Relaxed structures: Sc2In

One point defect at a time was put into Sc2In: Sc vacancy (14-fold site); Sc vacancy (11-fold site); In vacancy. The perfect cell has 36 atoms. Its lattice was held, and the atoms relaxed.

A neutral Sc vacancy (14-fold site) in Sc2In (P63/mmc), 36-atom cell, relaxed in PBE (VASP):
{"group": "P-31m", "cell": {"a": 8.766, "c": 12.59}, "sites": [["In", "6k", 0, 0.3321, 0.6302], ["In", "6k", 0, 0.3644, 0.1319], ["Sc", "1b", 0, 0, 0.5], ["Sc", "2c", "1/3", "2/3", 0], ["Sc", "2d", "1/3", "2/3", 0.5], ["Sc", "2e", 0, 0, 0.2581], ["Sc", "4h", "1/3", "2/3", 0.2478], ["Sc", "6k", 0, 0.2954, 0.8923], ["Sc", "6k", 0, 0.3336, 0.3784]]}

A neutral Sc vacancy (11-fold site) in Sc2In (P63/mmc), 36-atom cell, relaxed in PBE (VASP):
{"group": "P-62m", "cell": {"a": 8.766, "c": 12.59}, "sites": [["In", "2e", 0, 0, 0.2481], ["In", "3f", 0, 0.3207, 0], ["In", "3g", 0, 0.3337, 0.5], ["In", "4h", "1/3", "2/3", 0.2501], ["Sc", "1b", 0, 0, 0.5], ["Sc", "2c", "1/3", "2/3", 0], ["Sc", "2d", "1/3", "2/3", 0.5], ["Sc", "6i", 0, 0.3368, 0.25], ["Sc", "6i", 0, 0.6693, 0.3749], ["Sc", "6i", 0, 0.6793, 0.1236]]}

A neutral In vacancy in Sc2In (P63/mmc), 36-atom cell, relaxed in PBE (VASP):
{"group": "P-62m", "cell": {"a": 8.766, "c": 12.59}, "sites": [["In", "1b", 0, 0, 0.5], ["In", "2c", "1/3", "2/3", 0], ["In", "2d", "1/3", "2/3", 0.5], ["In", "6i", 0, 0.3166, 0.2496], ["Sc", "2e", 0, 0, 0.1458], ["Sc", "3f", 0, 0.3066, 0], ["Sc", "3g", 0, 0.3387, 0.5], ["Sc", "4h", "1/3", "2/3", 0.2566], ["Sc", "6i", 0, 0.6382, 0.1228], ["Sc", "6i", 0, 0.6814, 0.3725]]}
